Relaxed structures from a DFT study of P on Ga's site in Ga2O3 (C2/m)

They can include metastable forms and reference structures, such as a clean host or a free molecule. Learned potentials proposed many of the starting structures, and made any amorphous part.

A periodic cell (Ga31O48P, charge +1, net moment 1 μB), relaxed in DD-RSH-CAM:
80
Lattice="7.5168 1.5199 -5.6385 -6.1282 7.5993 -0.0024 4.7396 7.5993 5.6432" pbc="T T T"
O 3.451 6.091 -5.289
Ga 5.225 3.012 -4.634
Ga 5.354 6.055 -4.61
O 7.402 2.79 -4.197
O 1.264 7.848 -4.199
Ga 8.281 4.516 -3.969
Ga 2.147 6.126 -3.981
P 2.114 9.116 -3.939
O 5.084 4.509 -3.468
O 4.988 1.527 -3.446
O 5.073 7.568 -3.45
O 2.523 9.116 -2.466
O 2.509 3.09 -2.247
O 2.513 6.11 -2.205
O 8.635 7.584 -2.197
O 2.509 12.142 -2.193
Ga 5.438 4.541 -1.665
Ga -0.696 6.106 -1.655
Ga 5.443 7.584 -1.658
Ga -0.71 9.116 -1.657
Ga 5.441 10.642 -1.671
O 0.274 4.58 -1.375
O 6.409 6.06 -1.354
O 0.311 7.619 -1.383
O 6.404 9.115 -1.375
O 0.308 10.619 -1.389
O 6.415 12.164 -1.379
Ga 2.192 1.607 -1.117
Ga 2.192 4.576 -1.053
Ga 8.297 9.117 -1.079
Ga 8.308 6.091 -1.036
Ga 2.183 7.549 -0.986
Ga 2.183 10.7 -0.981
O 4.083 4.546 -0.38
O -2.082 6.126 -0.376
O 4.066 7.619 -0.396
O -2.091 9.063 -0.382
O 10.202 9.123 -0.355
O 4.071 10.636 -0.404
O 4.087 13.727 -0.353
O 2.047 3.013 0.342
O 2.043 9.125 0.273
O 8.137 10.646 0.335
O 2.052 6.062 0.366
O 8.127 7.612 0.376
O 2.056 12.183 0.372
O -4.253 7.586 0.697
Ga 3.948 9.13 1.017
Ga -2.184 10.631 1.033
Ga 3.945 12.203 1.046
Ga 3.832 15.237 1.013
Ga 3.937 6.07 1.05
Ga -2.128 7.584 1.08
O -0.248 4.49 1.348
O -0.236 7.574 1.336
O -0.27 10.625 1.319
O 5.856 12.245 1.342
O 5.836 6.081 1.387
O 5.838 9.142 1.373
Ga 0.713 9.111 1.63
Ga 6.785 10.684 1.622
Ga 0.68 12.153 1.638
Ga 0.703 6.036 1.666
Ga 6.79 7.613 1.686
O 3.612 4.546 2.194
O 3.625 7.612 2.193
O -2.468 9.111 2.182
O 3.634 10.662 2.171
O 3.677 13.749 2.191
O 1.136 9.108 3.409
O 1.149 12.127 3.408
O 1.05 15.202 3.504
Ga 4.057 7.606 3.98
Ga 4.038 10.653 3.96
Ga -2.094 12.158 3.974
O 5.021 9.139 4.314
O -1.106 13.672 4.317
Ga 0.807 13.6 4.539
Ga 0.803 10.614 4.565
O 2.703 10.607 5.275
